Relaxed structures: TiSi2C3

Biaxial strain was applied to TiSi2C3 in the (0001) plane. Positive strain is tensile. Indices refer to the conventional cell of the ordered crystal (P3m1). The atoms and the rest of the lattice relaxed, so that the only stress is the imposed one.

TiSi2C3 (P3m1), -1.5% biaxial strain in the (0001) plane, relaxed in PBEsol (VASP):
{"group": "P3m1", "cell": {"a": 3.101, "c": 15.75}, "sites": [["C", "1a", 0, 0, 0.4552], ["C", "1a", 0, 0, 0.7949], ["C", "1b", "1/3", "2/3", 0.1372], ["C", "1b", "1/3", "2/3", 0.6129], ["C", "1c", "2/3", "1/3", 0.2957], ["C", "1c", "2/3", "1/3", 0.953], ["Si", "1a", 0, 0, 0.3343], ["Si", "1b", "1/3", "2/3", 0.4945], ["Si", "1c", "2/3", "1/3", 0.1742], ["Si", "1c", "2/3", "1/3", 0.8325], ["Ti", "1a", 0, 0, 0.6634], ["Ti", "1b", "1/3", "2/3", 0.006]]}

TiSi2C3 (P3m1), -3% biaxial strain in the (0001) plane, relaxed in PBEsol (VASP):
{"group": "P3m1", "cell": {"a": 3.053, "c": 15.861}, "sites": [["C", "1a", 0, 0, 0.4544], ["C", "1a", 0, 0, 0.7949], ["C", "1b", "1/3", "2/3", 0.1373], ["C", "1b", "1/3", "2/3", 0.6117], ["C", "1c", "2/3", "1/3", 0.2954], ["C", "1c", "2/3", "1/3", 0.9524], ["Si", "1a", 0, 0, 0.3345], ["Si", "1b", "1/3", "2/3", 0.4942], ["Si", "1c", "2/3", "1/3", 0.175], ["Si", "1c", "2/3", "1/3", 0.8329], ["Ti", "1a", 0, 0, 0.6642], ["Ti", "1b", "1/3", "2/3", 0.007]]}

TiSi2C3 (P3m1), -4.5% biaxial strain in the (0001) plane, relaxed in PBEsol (VASP):
{"group": "P3m1", "cell": {"a": 3.006, "c": 15.97}, "sites": [["C", "1a", 0, 0, 0.4536], ["C", "1a", 0, 0, 0.7947], ["C", "1b", "1/3", "2/3", 0.1373], ["C", "1b", "1/3", "2/3", 0.6106], ["C", "1c", "2/3", "1/3", 0.2951], ["C", "1c", "2/3", "1/3", 0.9518], ["Si", "1a", 0, 0, 0.3347], ["Si", "1b", "1/3", "2/3", 0.4939], ["Si", "1c", "2/3", "1/3", 0.1758], ["Si", "1c", "2/3", "1/3", 0.8334], ["Ti", "1a", 0, 0, 0.665], ["Ti", "1b", "1/3", "2/3", 0.0079]]}

TiSi2C3 (P3m1), -4.5% biaxial strain in the (0001) plane, other dimensions held, relaxed in PBEsol (VASP):
{"group": "P3m1", "cell": {"a": 3.006, "c": 15.634}, "sites": [["C", "1a", 0, 0, 0.4542], ["C", "1a", 0, 0, 0.7948], ["C", "1b", "1/3", "2/3", 0.1372], ["C", "1b", "1/3", "2/3", 0.6115], ["C", "1c", "2/3", "1/3", 0.2951], ["C", "1c", "2/3", "1/3", 0.9521], ["Si", "1a", 0, 0, 0.3345], ["Si", "1b", "1/3", "2/3", 0.4941], ["Si", "1c", "2/3", "1/3", 0.175], ["Si", "1c", "2/3", "1/3", 0.833], ["Ti", "1a", 0, 0, 0.6647], ["Ti", "1b", "1/3", "2/3", 0.0075]]}
